Relaxed structures: ZrTi3Si4

In ZrTi3Si4, every Ti atom was replaced by Hf, Ta or W. Each began in the structure of ZrTi3Si4, and the atoms and the lattice relaxed within its symmetry.

ZrTi3Si4 (Cmc21), relaxed in PBEsol (VASP):
{"group": "Cmc2_1", "cell": {"a": 7.328, "b": 10.109, "c": 6.6}, "sites": [["Si", "4a", 0, 0.1957, 0.9589], ["Si", "4a", 0, 0.2982, 0.4532], ["Si", "8b", 0.2432, 0.054, 0.0435], ["Ti", "4a", 0, 0.06, 0.324], ["Ti", "8b", 0.2483, 0.1886, 0.6764], ["Zr", "4a", 0, 0.4392, 0.8241]]}

ZrHf3Si4 (Cmc21), relaxed in PBEsol (VASP):
{"group": "Cmc2_1", "cell": {"a": 7.528, "b": 10.442, "c": 6.853}, "sites": [["Hf", "4a", 0, 0.0619, 0.3246], ["Hf", "8b", 0.2494, 0.188, 0.6756], ["Si", "4a", 0, 0.1946, 0.9578], ["Si", "4a", 0, 0.3045, 0.4563], ["Si", "8b", 0.2489, 0.0553, 0.0429], ["Zr", "4a", 0, 0.438, 0.8243]]}

ZrTa3Si4 (Cmc21), relaxed in PBEsol (VASP):
{"group": "Cmc2_1", "cell": {"a": 7.619, "b": 10.049, "c": 6.501}, "sites": [["Si", "4a", 0, 0.1994, 0.9807], ["Si", "4a", 0, 0.3064, 0.4334], ["Si", "8b", 0.2478, 0.0571, 0.0422], ["Ta", "4a", 0, 0.0578, 0.3265], ["Ta", "8b", 0.2283, 0.1879, 0.6776], ["Zr", "4a", 0, 0.4374, 0.8198]]}

ZrW3Si4 (Cmc21), relaxed in PBEsol (VASP):
{"group": "Cmc2_1", "cell": {"a": 8.269, "b": 9.665, "c": 5.924}, "sites": [["Si", "4a", 0, 0.1991, 0.9607], ["Si", "4a", 0, 0.2921, 0.4492], ["Si", "8b", 0.2439, 0.0527, 0.0449], ["W", "4a", 0, 0.0486, 0.3226], ["W", "8b", 0.2462, 0.1971, 0.6792], ["Zr", "4a", 0, 0.4476, 0.8192]]}

ZrW3Si4 (Cmc21), held on the lattice of ZrTi3Si4, relaxed in r2SCAN (VASP):
{"group": "Cmc2_1", "cell": {"a": 7.355, "b": 10.168, "c": 6.658}, "sites": [["Si", "4a", 0, 0.2192, 0.0082], ["Si", "4a", 0, 0.3043, 0.4234], ["Si", "8b", 0.2378, 0.0583, 0.0348], ["W", "4a", 0, 0.0704, 0.315], ["W", "8b", 0.2076, 0.1747, 0.6858], ["Zr", "4a", 0, 0.4386, 0.8122]]}

ZrW3Si4 (Cmc21), held on the lattice of ZrTi3Si4, relaxed in PBEsol (VASP):
{"group": "Cmc2_1", "cell": {"a": 7.328, "b": 10.109, "c": 6.6}, "sites": [["Si", "4a", 0, 0.22, 0.0082], ["Si", "4a", 0, 0.3044, 0.4225], ["Si", "8b", 0.2383, 0.0575, 0.0351], ["W", "4a", 0, 0.069, 0.3164], ["W", "8b", 0.2076, 0.1763, 0.6853], ["Zr", "4a", 0, 0.4392, 0.8121]]}
